Crystal record: Sc5Ni4Ge2Si4 (Immm)

The starting structure is that of Sc5Pd4Si6 (Immm), with Pd replaced by Ni, and the Si on one of its sites replaced by Ge.

Method
VASP relaxed the atoms and the lattice in PBE, with PBE PAW potentials (Si, Sc_sv, Ni_pv, Ge_d), a 520 eV cutoff, Gaussian smearing of 0.1 eV and 7×7×7 k-points along the computed cell's own vectors. The spins are collinear and spin–orbit coupling is left out, so no moment has an orbital part. An atom's moment is the part within a sphere round it, so the atoms' moments needn't add up to the cell's.

Computing times, on virtual CPUs of a shared server
Method | k-points | Work | Runs | Total CPU time
PBE (VASP) | 7×7×7 | 1 cell of 15 atoms, relaxed | 4 | 5.6 h
A total includes any relaxation, mostly from another method's geometry, and further runs for band edges, spin states, other properties or references, whose cells and meshes can differ.

The PBE formation energy is against the pure elements, each relaxed by the same method, and has no fitted corrections. In a test on known compounds, such values lay typically 0.05 eV per atom from measured enthalpies, and over 0.18 in one case of ten. It doesn't show whether the crystal is stable against other compounds.

Results
Net spin moment of the 15-atom cell: PBE gives 0.00 μB
Formation energy: PBE gives −0.824 eV/atom
Volume: PBE gives 15.73 Å³ per atom

In PBE the state given has no atom with a moment of 0.1 μB or more, and no gap or one of under 0.1 eV. Its spins started with sizes of 1.5 μB on Ni. The crystal was first relaxed from a start with parallel spins, and two other patterns of signs were then tried at that geometry. Both ended with much the same moments as the first. An order that wasn't tried may lie lower. The relaxation kept the symmetry of the atoms and their starting spins. Any distortions of under 0.02 Å were then averaged out.

Structure
The crystal is orthorhombic, Immm (No. 71), with a = 3.919 Å, b = 9.151 Å, c = 13.158 Å. These and the sites are of the conventional cell, and the computed one has 15 atoms.

Element | Site | Position | Spin moment in PBE (μB)
Si | 8l | 0, 0.3678, 0.3466 | 0.00
Sc | 2a | 0, 0, 0 | 0.00
Sc | 4i | 0, 0, 0.2715 | 0.00
Sc | 4h | 0, 0.1758, 1/2 | 0.00
Ni | 8l | 0, 0.2629, 0.1740 | 0.00
Ge | 4j | 0, 1/2, 0.0938 | 0.00